Relaxed structures: Mg3Ga

One point defect at a time was put into Mg3Ga: Mg vacancy (site 1 of 2); Ga vacancy. The perfect cell has 32 atoms. Its lattice was held, and the atoms relaxed.

Mg3Ga (Pmmn), relaxed in LDA (CP2K):
{"group": "Pmmn", "origin": 2, "cell": {"a": 4.84, "b": 6.07, "c": 5.481}, "sites": [["Ga", "2b", 0.25, 0.75, 0.8236], ["Mg", "2a", 0.25, 0.25, 0.8532], ["Mg", "4e", 0.25, 0.0007, 0.335]]}

A neutral Mg vacancy (site 1 of 2) in Mg3Ga (Pmmn), 32-atom cell, relaxed in r2SCAN (our DFT code) (doubtful: the cell, or its vacuum, may be too small for this result):
{"group": "Imm2", "cell": {"a": 9.63, "b": 12.119, "c": 11.037}, "sites": [["Ga", "4c", 0.2465, 0, 0.837], ["Ga", "4c", 0.2466, 0, 0.3977], ["Ga", "4d", 0, 0.2225, 0.139], ["Ga", "4d", 0, 0.2547, 0.6794], ["Mg", "2a", 0, 0, 0.2042], ["Mg", "2a", 0, 0, 0.682], ["Mg", "2b", 0, 0.5, 0.7042], ["Mg", "4d", 0, 0.1287, 0.9082], ["Mg", "4d", 0, 0.1385, 0.4519], ["Mg", "4d", 0, 0.3746, 0.9402], ["Mg", "4d", 0, 0.3753, 0.326], ["Mg", "8e", 0.2161, 0.3681, 0.5442], ["Mg", "8e", 0.2365, 0.3748, 0.1137], ["Mg", "8e", 0.2467, 0.2115, 0.3104]]}

A neutral Mg vacancy (site 1 of 2) in Mg3Ga (Pmmn), 32-atom cell, relaxed in PBEsol (our DFT code) (doubtful: the cell, or its vacuum, may be too small for this result):
{"group": "Imm2", "cell": {"a": 9.732, "b": 12.159, "c": 10.884}, "sites": [["Ga", "4c", 0.2447, 0, 0.8379], ["Ga", "4c", 0.2497, 0, 0.3745], ["Ga", "4d", 0, 0.2282, 0.1473], ["Ga", "4d", 0, 0.2519, 0.6743], ["Mg", "2a", 0, 0, 0.1919], ["Mg", "2a", 0, 0, 0.6798], ["Mg", "2b", 0, 0.5, 0.6934], ["Mg", "4d", 0, 0.1273, 0.9131], ["Mg", "4d", 0, 0.133, 0.4411], ["Mg", "4d", 0, 0.3757, 0.9338], ["Mg", "4d", 0, 0.3783, 0.342], ["Mg", "8e", 0.2265, 0.3714, 0.5576], ["Mg", "8e", 0.2364, 0.3764, 0.1061], ["Mg", "8e", 0.2497, 0.2743, 0.8186]]}

A neutral Mg vacancy (site 1 of 2) in Mg3Ga (Pmmn), 32-atom cell, relaxed in LDA (CP2K) (doubtful: the cell, or its vacuum, may be too small for this result):
{"group": "Imm2", "cell": {"a": 9.68, "b": 12.141, "c": 10.962}, "sites": [["Ga", "4c", 0.2463, 0, 0.8371], ["Ga", "4c", 0.2476, 0, 0.3921], ["Ga", "4d", 0, 0.2226, 0.1391], ["Ga", "4d", 0, 0.2535, 0.6797], ["Mg", "2a", 0, 0, 0.2022], ["Mg", "2a", 0, 0, 0.6797], ["Mg", "2b", 0, 0.5, 0.7026], ["Mg", "4d", 0, 0.1288, 0.9096], ["Mg", "4d", 0, 0.1389, 0.4504], ["Mg", "4d", 0, 0.3752, 0.9396], ["Mg", "4d", 0, 0.3761, 0.3271], ["Mg", "8e", 0.215, 0.3706, 0.5469], ["Mg", "8e", 0.2349, 0.3754, 0.1126], ["Mg", "8e", 0.247, 0.2145, 0.3125]]}

A neutral Ga vacancy in Mg3Ga (Pmmn), 32-atom cell, relaxed in r2SCAN (our DFT code):
{"group": "Imm2", "cell": {"a": 9.63, "b": 12.119, "c": 11.037}, "sites": [["Ga", "2a", 0, 0, 0.6629], ["Ga", "2b", 0, 0.5, 0.1617], ["Ga", "2b", 0, 0.5, 0.6637], ["Ga", "8e", 0.2486, 0.2468, 0.3355], ["Mg", "4c", 0.243, 0, 0.318], ["Mg", "4c", 0.2467, 0, 0.8224], ["Mg", "4d", 0, 0.1255, 0.4269], ["Mg", "4d", 0, 0.126, 0.923], ["Mg", "4d", 0, 0.2402, 0.1794], ["Mg", "4d", 0, 0.2479, 0.6806], ["Mg", "4d", 0, 0.3744, 0.4126], ["Mg", "4d", 0, 0.3751, 0.9165], ["Mg", "8e", 0.2456, 0.3753, 0.084], ["Mg", "8e", 0.2464, 0.3762, 0.5784]]}

A neutral Ga vacancy in Mg3Ga (Pmmn), 32-atom cell, relaxed in PBEsol (our DFT code):
{"group": "Imm2", "cell": {"a": 9.732, "b": 12.159, "c": 10.884}, "sites": [["Ga", "2a", 0, 0, 0.6651], ["Ga", "2b", 0, 0.5, 0.1629], ["Ga", "2b", 0, 0.5, 0.6637], ["Ga", "8e", 0.2487, 0.2473, 0.3349], ["Mg", "4c", 0.2448, 0, 0.3206], ["Mg", "4c", 0.2478, 0, 0.8246], ["Mg", "4d", 0, 0.1247, 0.4229], ["Mg", "4d", 0, 0.1253, 0.9211], ["Mg", "4d", 0, 0.2435, 0.1769], ["Mg", "4d", 0, 0.2489, 0.6779], ["Mg", "4d", 0, 0.3743, 0.4143], ["Mg", "4d", 0, 0.3751, 0.9165], ["Mg", "8e", 0.2474, 0.3752, 0.0841], ["Mg", "8e", 0.2486, 0.376, 0.5803]]}
